BaAuO2 (Cmmm)

This crystal was derived from SrAgO2 (Cmmm) by replacing Ag by Au, then replacing Sr by Ba.

How was it computed?
We optimised the atoms and lattice with plane-wave r2SCAN in VASP, keeping the symmetry. We then ran LDA (GPAW) on the result. For comparison we relaxed it with PBEsol (VASP) and the machine-learned potential SevenNet-0.

Computing times, on virtual CPUs of a shared AMD EPYC server
Method | k-points | One run
r2SCAN (VASP) | 6×6×11 | not given
PBEsol (VASP) | 6×6×11 | not given
LDA (GPAW) | 6×6×11 | 6.4 min on 2 CPUs
MS2 (VASP) | 6×6×11 | not given
HSE06 (VASP) | 6×6×10 | not given
SevenNet-0 | n/a | under 1 s on 1 CPU
One run is the wall time to compute the 8-atom cell from scratch, at fixed geometry with those k-points, plus any analysis of its bands, orbitals and charges, which differs between methods. HSE06 (VASP) takes its exact exchange from every second k-point along each axis.

The density of states is a broadened average over interpolated bands, and can be 20% or more from the value at the Fermi level itself.

Where are the atoms?
The crystal is orthorhombic (Cmmm). Its primitive cell in fractional coordinates:
a, b, c = 6.543, 6.543, 3.422 Å; α, β, γ = 90°, 90°, 104.03°
O 0.1509 0.1509 0.5
O 0.8491 0.8491 0.5
O 0.6971 0.3029 0
O 0.3029 0.6971 0
Ba 0 0.5 0.5
Ba 0.5 0 0.5
Au 0 0 0
Au 0.5 0.5 0

What does the calculation predict?
Formation energy (eV/atom): r2SCAN gives −1.551, PBEsol gives −1.453, SevenNet-0 gives −1.429
Volume per atom (Å³): r2SCAN gives 17.76, PBEsol gives 17.29, SevenNet-0 gives 18.67
Bulk modulus (GPa): r2SCAN gives 86, SevenNet-0 gives 69
Density of states at E_F (states/eV per atom): r2SCAN gives 0.45, PBEsol gives 0.48, LDA gives 0.33
Shear modulus (GPa): r2SCAN gives 27, SevenNet-0 gives 22
Debye temperature from elasticity (K): r2SCAN gives 227, SevenNet-0 gives 209

It has no band gap in r2SCAN, and the states at the Fermi level are mainly O p and Au d. In GPAW, PBEsol gives a volume per atom of 17.66 Å³ (while in VASP it gives 17.29 Å³).

What is known of its stability?
At 0 K, SevenNet-0 finds no imaginary vibration in a supercell of 64 atoms.